Relaxed structures: Rh3Ni

In Rh3Ni, a fraction x of the Ni atoms was replaced by Pt. Every composition used one cell of 8 atoms with 2 of these sites, and the atoms and the lattice relaxed.

Rh3Ni (Fmmm), spin-polarized, relaxed in r2SCAN:
{"group": "Fmmm", "cell": {"a": 5.284, "b": 5.286, "c": 7.487}, "sites": [["Ni", "4a", 0, 0, 0], ["Rh", "4b", 0, 0, 0.5], ["Rh", "8f", 0.25, 0.25, 0.25]]}

Rh3Ni (started in Fmmm), spin-polarized, relaxed in PBEsol (doubtful: it relaxed to a cell whose proportions differ from the given one's by over 8%):
{"group": "I4/mmm", "cell": {"a": 3.71, "c": 7.45}, "sites": [["Ni", "2a", 0, 0, 0], ["Rh", "2b", 0, 0, 0.5], ["Rh", "4d", 0, 0.5, 0.25]]}

Rh3Ni (Fmmm), spin-polarized, relaxed in r2SCAN+rVV10:
{"group": "Fmmm", "cell": {"a": 5.266, "b": 5.268, "c": 7.461}, "sites": [["Ni", "4a", 0, 0, 0], ["Rh", "4b", 0, 0, 0.5], ["Rh", "8f", 0.25, 0.25, 0.25]]}

Rh6NiPt (Cmmm), spin-polarized, relaxed in r2SCAN+rVV10:
{"group": "Cmmm", "cell": {"a": 5.344, "b": 7.552, "c": 5.349}, "sites": [["Ni", "2c", 0, 0.5, 0.5], ["Pt", "2a", 0, 0, 0], ["Rh", "2b", 0, 0.5, 0], ["Rh", "2d", 0, 0, 0.5], ["Rh", "8m", 0.25, 0.25, 0.2551]]}

Rh6NiPt (Cmmm), spin-polarized, relaxed in HSEsol (doubtful):
{"group": "Cmmm", "cell": {"a": 5.328, "b": 7.493, "c": 5.314}, "sites": [["Ni", "2c", 0, 0.5, 0.5], ["Pt", "2a", 0, 0, 0], ["Rh", "2b", 0, 0.5, 0], ["Rh", "2d", 0, 0, 0.5], ["Rh", "8m", 0.25, 0.25, 0.2546]]}

Rh6NiPt (Cmmm), spin-polarized, relaxed in HSE06 (doubtful):
{"group": "Cmmm", "cell": {"a": 5.377, "b": 7.561, "c": 5.36}, "sites": [["Ni", "2c", 0, 0.5, 0.5], ["Pt", "2a", 0, 0, 0], ["Rh", "2b", 0, 0.5, 0], ["Rh", "2d", 0, 0, 0.5], ["Rh", "8m", 0.25, 0.25, 0.2542]]}

Rh3Pt (I4/mmm), relaxed in r2SCAN:
{"group": "I4/mmm", "cell": {"a": 3.833, "c": 7.677}, "sites": [["Pt", "2a", 0, 0, 0], ["Rh", "2b", 0, 0, 0.5], ["Rh", "4d", 0, 0.5, 0.25]]}

Rh3Pt (started in I4/mmm), relaxed in HSEsol:
{"group": "Fmmm", "cell": {"a": 5.349, "b": 5.354, "c": 7.579}, "sites": [["Pt", "4a", 0, 0, 0], ["Rh", "4b", 0, 0, 0.5], ["Rh", "8f", 0.25, 0.25, 0.25]]}
